Relaxed structures: InGa4AlN6

In InGa4AlN6, every N atom was replaced by P, As or Sb. Each began in the structure of InGa4AlN6, and the atoms and the lattice relaxed within its symmetry.

InGa4AlAs6 (P3m1), relaxed in PBE (VASP):
{"group": "P3m1", "cell": {"a": 4.103, "c": 20.319}, "sites": [["Al", "1b", "1/3", "2/3", 0.506], ["As", "1b", "1/3", "2/3", 0.2831], ["As", "1b", "1/3", "2/3", 0.6288], ["As", "1b", "1/3", "2/3", 0.9565], ["As", "1c", "2/3", "1/3", 0.1203], ["As", "1c", "2/3", "1/3", 0.4667], ["As", "1c", "2/3", "1/3", 0.7928], ["Ga", "1b", "1/3", "2/3", 0.1607], ["Ga", "1b", "1/3", "2/3", 0.8333], ["Ga", "1c", "2/3", "1/3", 0.6697], ["Ga", "1c", "2/3", "1/3", 0.997], ["In", "1c", "2/3", "1/3", 0.3352]]}
